Relaxed structures: CsPS3

In CsPS3, a fraction x of the S atoms was replaced by O. Every composition used one cell of 10 atoms with 6 of these sites, and the atoms and the lattice relaxed.

CsPS3 (Immm), relaxed in PBEsol+D3(BJ) (VASP) (doubtful: it relaxed to a cell whose proportions differ from the given one's by over 8%):
{"group": "Immm", "cell": {"a": 6.912, "b": 8.211, "c": 9.258}, "sites": [["Cs", "4g", 0, 0.2665, 0], ["P", "4i", 0, 0, 0.341], ["S", "4h", 0, 0.1905, 0.5], ["S", "8m", 0.2456, 0, 0.2316]]}

CsPS3 (Immm), relaxed in LDA (CP2K):
{"group": "Immm", "cell": {"a": 6.912, "b": 8.447, "c": 9.239}, "sites": [["Cs", "4g", 0, 0.2663, 0], ["P", "4i", 0, 0, 0.3405], ["S", "4h", 0, 0.1844, 0.5], ["S", "8m", 0.2451, 0, 0.2311]]}

Cs2P2S5O (Imm2), relaxed in PBEsol (our DFT code):
{"group": "Imm2", "cell": {"a": 7.072, "b": 9.178, "c": 9.092}, "sites": [["Cs", "2a", 0, 0, 0.2455], ["Cs", "2a", 0, 0, 0.7318], ["O", "2b", 0, 0.5, 0.8911], ["P", "4d", 0, 0.3555, 0.0024], ["S", "2b", 0, 0.5, 0.189], ["S", "8e", 0.2394, 0.2474, 0.9844]]}

Cs2P2S5O (Imm2), relaxed in r2SCAN (our DFT code):
{"group": "Imm2", "cell": {"a": 7.209, "b": 9.288, "c": 9.272}, "sites": [["Cs", "2a", 0, 0, 0.2454], ["Cs", "2a", 0, 0, 0.7322], ["O", "2b", 0, 0.5, 0.8949], ["P", "4d", 0, 0.3571, 0.0024], ["S", "2b", 0, 0.5, 0.1854], ["S", "8e", 0.2341, 0.2507, 0.9843]]}

Cs2P2S5O (Imm2), relaxed in PBEsol+D3(BJ) (VASP):
{"group": "Imm2", "cell": {"a": 6.874, "b": 9.005, "c": 8.525}, "sites": [["Cs", "2a", 0, 0, 0.2467], ["Cs", "2a", 0, 0, 0.7284], ["O", "2b", 0, 0.5, 0.8835], ["P", "4d", 0, 0.3528, 0.0026], ["S", "2b", 0, 0.5, 0.201], ["S", "8e", 0.2456, 0.2426, 0.9838]]}

CsPSO2 (Immm), unstable to distortion according to a learned potential, relaxed in PBEsol (our DFT code) (doubtful: two programs disagree under PBEsol):
{"group": "Immm", "cell": {"a": 6.933, "b": 8.205, "c": 8.769}, "sites": [["Cs", "4g", 0, 0.2533, 0], ["O", "8m", 0.1866, 0, 0.2491], ["P", "4i", 0, 0, 0.3364], ["S", "4h", 0, 0.1939, 0.5]]}

CsPSO2 (Immm), unstable to distortion according to a learned potential, relaxed in r2SCAN (our DFT code) (doubtful: two programs disagree under PBEsol):
{"group": "Immm", "cell": {"a": 7.019, "b": 8.169, "c": 8.83}, "sites": [["Cs", "4g", 0, 0.2557, 0], ["O", "8m", 0.1833, 0, 0.2512], ["P", "4i", 0, 0, 0.3372], ["S", "4h", 0, 0.1941, 0.5]]}

CsPSO2 (Immm), unstable to distortion according to a learned potential, relaxed in PBEsol+D3(BJ) (VASP) (doubtful: it relaxed to a cell whose proportions differ from the given one's by over 8%):
{"group": "Immm", "cell": {"a": 6.764, "b": 7.572, "c": 8.654}, "sites": [["Cs", "4g", 0, 0.2586, 0], ["O", "8m", 0.1917, 0, 0.2481], ["P", "4i", 0, 0, 0.3368], ["S", "4h", 0, 0.2106, 0.5]]}

CsPSO2 (Immm), unstable to distortion according to a learned potential, relaxed in LDA (CP2K):
{"group": "Immm", "cell": {"a": 6.746, "b": 7.715, "c": 8.596}, "sites": [["Cs", "4g", 0, 0.2596, 0], ["O", "8m", 0.1912, 0, 0.2472], ["P", "4i", 0, 0, 0.3356], ["S", "4h", 0, 0.2053, 0.5]]}

Cs2P2SO5 (Imm2), relaxed in PBEsol+D3(BJ) (VASP):
{"group": "Imm2", "cell": {"a": 6.576, "b": 8.397, "c": 7.663}, "sites": [["Cs", "2a", 0, 0, 0.2524], ["Cs", "2a", 0, 0, 0.7335], ["O", "2b", 0, 0.5, 0.8641], ["O", "8e", 0.1972, 0.2579, 0.9828], ["P", "4d", 0, 0.3466, 0.9991], ["S", "2b", 0, 0.5, 0.2205]]}

CsPO3 (Immm), relaxed in HSE06 (our DFT code):
{"group": "Immm", "cell": {"a": 6.377, "b": 8.44, "c": 8.503}, "sites": [["Cs", "4g", 0, 0.2535, 0], ["O", "4h", 0, 0.1341, 0.5], ["O", "8m", 0.2011, 0, 0.2722], ["P", "4i", 0, 0, 0.3591]]}

CsPO3 (Immm), relaxed in PBEsol (our DFT code):
{"group": "Immm", "cell": {"a": 6.238, "b": 8.22, "c": 8.402}, "sites": [["Cs", "4g", 0, 0.2534, 0], ["O", "4h", 0, 0.1395, 0.5], ["O", "8m", 0.2076, 0, 0.2682], ["P", "4i", 0, 0, 0.3566]]}

CsPO3 (Immm), relaxed in r2SCAN (our DFT code):
{"group": "Immm", "cell": {"a": 6.289, "b": 8.23, "c": 8.467}, "sites": [["Cs", "4g", 0, 0.2535, 0], ["O", "4h", 0, 0.1382, 0.5], ["O", "8m", 0.2046, 0, 0.2709], ["P", "4i", 0, 0, 0.3581]]}

CsPO3 (Immm), relaxed in PBEsol+D3(BJ) (VASP):
{"group": "Immm", "cell": {"a": 6.114, "b": 7.834, "c": 8.336}, "sites": [["Cs", "4g", 0, 0.2517, 0], ["O", "4h", 0, 0.1463, 0.5], ["O", "8m", 0.2119, 0, 0.2665], ["P", "4i", 0, 0, 0.3555]]}
